Relaxed structures: Mo2SbS2

A uniaxial stress strained Mo2SbS2 along [001]. Positive strain is tensile. The atoms and the rest of the lattice relaxed, so that the only stress is the imposed one.

Mo2SbS2 (P21/m), relaxed in PBE (VASP):
{"group": "P2_1/m", "cell": {"a": 6.601, "b": 3.199, "c": 9.524, "beta": 106.1}, "sites": [["Mo", "2e", 0.105, 0.25, 0.1152], ["Mo", "2e", 0.3386, 0.25, 0.5204], ["S", "2e", 0.2625, 0.75, 0.9938], ["S", "2e", 0.4708, 0.25, 0.3114], ["Sb", "2e", 0.0045, 0.25, 0.6616]]}

Mo2SbS2 (P21/m), -1% uniaxial strain along [001], relaxed in PBE (VASP):
{"group": "P2_1/m", "cell": {"a": 6.61, "b": 3.206, "c": 9.428, "beta": 105.82}, "sites": [["Mo", "2e", 0.1061, 0.25, 0.1153], ["Mo", "2e", 0.3386, 0.25, 0.5204], ["S", "2e", 0.2611, 0.75, 0.991], ["S", "2e", 0.4727, 0.25, 0.3099], ["Sb", "2e", 0.0032, 0.25, 0.661]]}

Mo2SbS2 (P21/m), -2% uniaxial strain along [001], relaxed in PBE (VASP):
{"group": "P2_1/m", "cell": {"a": 6.62, "b": 3.214, "c": 9.333, "beta": 105.57}, "sites": [["Mo", "2e", 0.1072, 0.25, 0.1154], ["Mo", "2e", 0.3386, 0.25, 0.5204], ["S", "2e", 0.2598, 0.75, 0.9885], ["S", "2e", 0.4745, 0.25, 0.3084], ["Sb", "2e", 0.002, 0.25, 0.6602]]}

Mo2SbS2 (P21/m), -3% uniaxial strain along [001], relaxed in PBE (VASP):
{"group": "P2_1/m", "cell": {"a": 6.631, "b": 3.221, "c": 9.238, "beta": 105.36}, "sites": [["Mo", "2e", 0.1081, 0.25, 0.1157], ["Mo", "2e", 0.3386, 0.25, 0.5203], ["S", "2e", 0.2584, 0.75, 0.9861], ["S", "2e", 0.4764, 0.25, 0.3069], ["Sb", "2e", 0.0011, 0.25, 0.6596]]}

Mo2SbS2 (P21/m), -3% uniaxial strain along [001], other dimensions held, relaxed in PBE (VASP):
{"group": "P2_1/m", "cell": {"a": 6.586, "b": 3.199, "c": 9.238, "beta": 105.64}, "sites": [["Mo", "2e", 0.1088, 0.25, 0.1162], ["Mo", "2e", 0.3375, 0.25, 0.5193], ["S", "2e", 0.2607, 0.75, 0.9867], ["S", "2e", 0.4771, 0.25, 0.3065], ["Sb", "2e", 0.0037, 0.25, 0.6607]]}
